Relaxed structures: YNi2In

In YNi2In, every Ni atom was replaced by Co or Ir. Each began in the structure of YNi2In, and the atoms and the lattice relaxed within its symmetry.

YNi2In (P63/mmc), relaxed in PBEsol (Quantum ESPRESSO):
{"group": "P6_3/mmc", "cell": {"a": 4.343, "c": 8.379}, "sites": [["In", "2a", 0, 0, 0], ["Ni", "4f", "1/3", "2/3", 0.5827], ["Y", "2c", "1/3", "2/3", 0.25]]}

YNi2In (P63/mmc), relaxed in BEEF-vdW (VASP):
{"group": "P6_3/mmc", "cell": {"a": 4.448, "c": 8.502}, "sites": [["In", "2a", 0, 0, 0], ["Ni", "4f", "1/3", "2/3", 0.5858], ["Y", "2c", "1/3", "2/3", 0.25]]}

YCo2In (P63/mmc), spin-polarized, relaxed in PBEsol (Quantum ESPRESSO):
{"group": "P6_3/mmc", "cell": {"a": 4.422, "c": 8.014}, "sites": [["Co", "4f", "1/3", "2/3", 0.6046], ["In", "2a", 0, 0, 0], ["Y", "2c", "1/3", "2/3", 0.25]]}

YCo2In (P63/mmc), spin-polarized, relaxed in BEEF-vdW (VASP):
{"group": "P6_3/mmc", "cell": {"a": 4.537, "c": 8.166}, "sites": [["Co", "4f", "1/3", "2/3", 0.6055], ["In", "2a", 0, 0, 0], ["Y", "2c", "1/3", "2/3", 0.25]]}

YIr2In (P63/mmc), relaxed in PBEsol (Quantum ESPRESSO):
{"group": "P6_3/mmc", "cell": {"a": 4.506, "c": 8.707}, "sites": [["In", "2a", 0, 0, 0], ["Ir", "4f", "1/3", "2/3", 0.6011], ["Y", "2c", "1/3", "2/3", 0.25]]}

YIr2In (P63/mmc), relaxed in BEEF-vdW (VASP):
{"group": "P6_3/mmc", "cell": {"a": 4.584, "c": 8.924}, "sites": [["In", "2a", 0, 0, 0], ["Ir", "4f", "1/3", "2/3", 0.6041], ["Y", "2c", "1/3", "2/3", 0.25]]}

YIr2In (P63/mmc), held on the lattice of YNi2In, relaxed in r2SCAN (VASP):
{"group": "P6_3/mmc", "cell": {"a": 4.37, "c": 8.532}, "sites": [["In", "2a", 0, 0, 0], ["Ir", "4f", "1/3", "2/3", 0.5989], ["Y", "2c", "1/3", "2/3", 0.25]]}

YIr2In (P63/mmc), held on the lattice of YNi2In, relaxed in PBEsol (Quantum ESPRESSO):
{"group": "P6_3/mmc", "cell": {"a": 4.343, "c": 8.379}, "sites": [["In", "2a", 0, 0, 0], ["Ir", "4f", "1/3", "2/3", 0.5952], ["Y", "2c", "1/3", "2/3", 0.25]]}

YIr2In (P63/mmc), held on the lattice of YNi2In, relaxed in BEEF-vdW (VASP):
{"group": "P6_3/mmc", "cell": {"a": 4.448, "c": 8.501}, "sites": [["In", "2a", 0, 0, 0], ["Ir", "4f", "1/3", "2/3", 0.5961], ["Y", "2c", "1/3", "2/3", 0.25]]}
